Computed properties of Ge3Se2S (Amm2)

Ge3Se2S was derived from GeS (Amm2) by replacing 66.7% of the S by Se in an ordered pattern.

We optimised the atoms and lattice with plane-wave r2SCAN+rVV10 in VASP, keeping the symmetry. For comparison we relaxed it with rev-vdW-DF2 (VASP).

Computing times, on virtual CPUs of a shared AMD EPYC server
Method | k-points | One run
r2SCAN+rVV10 (VASP) | 9×6×6 | not given
rev-vdW-DF2 (VASP) | 9×6×6 | not given
r2SCAN-L (VASP) | 9×6×6 | not given
r2SCAN (GPAW) | 9×6×6 | 3.7 min on 2 CPUs
HSE06 (VASP) | 8×6×6 | not given
One run is the wall time to compute the 6-atom cell from scratch, at fixed geometry with those k-points, plus any analysis of its bands, orbitals and charges, which differs between methods. HSE06 (VASP) takes its exact exchange from every second k-point along each axis.

The formation energy's elemental references include the S8 molecule. The density of states is a broadened average over interpolated bands, and can be 20% or more from the value at the Fermi level itself.

{"space_group": "Amm2 (No. 38)", "abc_angstrom": [3.72, 9.021, 8.239], "angles": [90, 90, 90], "sites": [["S", "2b", 0.5, 0, 0.1973], ["Se", "4d", 0, 0.3033, 0.0389], ["Ge", "2a", 0, 0, 0.9989], ["Ge", "4e", 0.5, 0.2815, 0.241]]}

Property | r2SCAN+rVV10 | rev-vdW-DF2
Formation energy (eV/atom) | −0.155 | −0.211
Volume per atom (Å³) | 23.04 | 23.13
Density of states at E_F (states/eV per atom) | 0.07 | 0.07
Highest phonon at Γ (cm⁻¹) | n/a | 271

It has no band gap in r2SCAN+rVV10, and the states at the Fermi level are mainly Ge p and Se p. It has none in HSE06 either.

The polar vibrations of monochalcogenides of Ge, Sn or Pb are sensitive to the pseudopotential, the basis and, with a narrow gap or none, the k-mesh. Under one functional, two programs can differ on them by tens of cm⁻¹, and even on whether the cell is stable, so a difference between methods needn't come from the functional. At 0 K, rev-vdW-DF2 finds no imaginary vibration at the zone centre.